Mg3Hf3Cu3ZnIn2 (Imm2)

Mg3Hf3Cu3ZnIn2 was modelled from MgHfCuZn (F-43m) by replacing 66.7% of the Zn by In in an ordered pattern.

How was it computed?
The geometry is from PBEsol (our DFT code, 420 eV cutoff) under symmetry constraints. Values from the machine-learned potential PET-MAD-S 1.6 and BEEF-vdW (VASP) follow a separate relaxation.

Computing times, on virtual CPUs of a shared AMD EPYC server
Method | k-points | One run
PBEsol (our DFT code) | 7×7×7 | 2.8 min on 1 CPU
BEEF-vdW (VASP) | 7×7×7 | not given
r2SCAN (our DFT code) | 7×7×7 | 2.5 min on 1 CPU
PET-MAD-S 1.6 | n/a | under 1 s on 1 CPU
One run is the wall time to compute the 12-atom cell from scratch, at fixed geometry with those k-points, plus any analysis of its bands, orbitals and charges, which differs between methods.

BEEF-vdW is a GGA with nonlocal correlation for dispersion forces, fitted with surface chemistry in mind. The density of states is a broadened average over interpolated bands, and can be 20% or more from the value at the Fermi level itself.

Where are the atoms?
The crystal is orthorhombic (Imm2). Its primitive cell in POSCAR format:
Mg3Hf3Cu3ZnIn2
1.0
0 -3.2686 3.2686
-6.5701 0 0
-3.2851 -3.2663 -6.5349
Mg Cu In Zn Hf
3 3 2 1 3
Direct
0 0.0101 0
0.3373 0.6567 0.6745
0.6627 0.3312 0.3255
0.5 0.7406 0
0.8277 0.4265 0.6554
0.1723 0.0819 0.3446
0.8327 0.9141 0.6655
0.1673 0.5796 0.3345
0.5 0.258 0
0.6571 0.8534 0.3142
0 0.4802 0
0.3429 0.1677 0.6858

What does the calculation predict?
Formation energy (eV/atom): PBEsol gives −0.085, PET-MAD-S 1.6 gives −0.108, BEEF-vdW gives −0.051
Volume per atom (Å³): PBEsol gives 17.54, PET-MAD-S 1.6 gives 17.70, BEEF-vdW gives 18.50
Bulk modulus (GPa): PBEsol gives 97, PET-MAD-S 1.6 gives 91
Density of states within 0.4 eV of E_F (states/eV per atom): PBEsol gives 0.34, BEEF-vdW gives 0.36

It has no band gap in PBEsol.

What is known of its stability?
At 0 K, PBEsol finds no imaginary vibration at the zone centre. Its PBEsol energy of mixing from MgHfCuZn and MgHfCuIn in the F-43m structure is −7 meV/atom.